Relaxed structures: TaZr2NbSi4

In TaZr2NbSi4, every Ta atom was replaced by V or Hf. Each began in the structure of TaZr2NbSi4, and the atoms and the lattice relaxed within its symmetry.

VZr2NbSi4 (Pmmm), unstable to distortion according to a learned potential, relaxed in PBE:
{"group": "Pmmm", "cell": {"a": 3.694, "b": 4.623, "c": 7.604}, "sites": [["Nb", "1g", 0, 0.5, 0.5], ["Si", "2q", 0, 0, 0.2708], ["Si", "2t", 0.5, 0.5, 0.2618], ["V", "1d", 0.5, 0, 0.5], ["Zr", "1b", 0.5, 0, 0], ["Zr", "1e", 0, 0.5, 0]]}
